VW3Rh8 (C2/m)

VW3Rh8 was modelled from CrRh2 (I4/mmm) by replacing Cr by W, then replacing 25% of the W by V in an ordered pattern.

How was it computed?
r2SCAN: meta-GGA DFT (our DFT code), gave the structure
HSE06: hybrid DFT (our DFT code), at the r2SCAN geometry
PBEsol: plane-wave DFT (our DFT code), relaxed for itself
HISS+SOC: hybrid DFT (our DFT code), at the r2SCAN geometry

Computing times, on virtual CPUs of a shared AMD EPYC server
Method | k-points | One run
r2SCAN (our DFT code) | 6×6×6 | 2.3 min on 1 CPU
r2SCAN (VASP) | 6×6×6 | not given
PBEsol (our DFT code) | 6×6×6 | 77 s on 1 CPU
r2SCAN+SOC (our DFT code) | 6×6×6 | 1.8 min on 4 CPUs
HSE06 (our DFT code) | 6×6×6 | 1.8 min on 8 CPUs
HISS+SOC (our DFT code) | 6×6×6 | 9.3 min on 16 CPUs
PBEsol+DMFT (w2dynamics) | 6×6×6 | not given
One run is the wall time to compute the 12-atom cell from scratch, at fixed geometry with those k-points, plus any analysis of its bands, orbitals and charges, which differs between methods. DMFT's k-points and times are for primitive cells, which can have fewer atoms, and one run covers its bands and all the iterations of its loop.

HSE06 tends to make a metal's bands too wide and its moments too large, so a GGA is often nearer to measurement. HISS+SOC tends to make a metal's bands too wide and its moments too large, so a GGA is often nearer to measurement. HISS is a doubly range-separated hybrid on PBE, with exact exchange only at middle range. The density of states is a broadened average over interpolated bands, and can be 20% or more from the value at the Fermi level itself.

Where are the atoms?
The crystal is monoclinic, C2/m (No. 12), with a = 7.760 Å, b = 7.760 Å, c = 5.994 Å, β = 108.9°. Its sites are V 2a (0, 0, 0); W 4e (1/4, 1/4, 0), 2b (0, 1/2, 0); Rh 4i (0.329, 0, 0.323), 8j (0.080, 0.248, 0.322), 4i (0.167, 0, 0.677).

What does the calculation predict?
Property | Method and value
Formation energy (eV/atom) | r2SCAN gives −0.199, PBEsol gives −0.200
Volume per atom (Å³) | r2SCAN gives 14.23, PBEsol gives 14.01
Bulk modulus (GPa) | PBEsol gives 285
Density of states within 0.4 eV of E_F (states/eV per atom) | r2SCAN gives 0.80, HSE06 gives 0.58, PBEsol gives 0.87, HISS+SOC gives 0.51
Shear modulus (GPa) | PBEsol gives 135
Debye temperature from elasticity (K) | PBEsol gives 427

It has no band gap in r2SCAN, and the states at the Fermi level are mainly Rh d and W d. It has none in HSE06 or HISS+SOC either. The machine-learned potential PET-MAD-S 1.6 disagrees on the shear modulus, giving 95 GPa. Dynamical mean-field theory (PBEsol+DMFT in w2dynamics; U = 4.5 eV and J = 0.67 eV on Rh d; U = 4.9 eV and J = 0.64 eV on V d) describes the paramagnet at 600 K. Such results depend on U and J. The paramagnet is a Fermi liquid. It has a mass enhancement of 1.1 and no large unscreened d moment.

What is known of its stability?
At 0 K, PBEsol finds no imaginary vibration at the zone centre.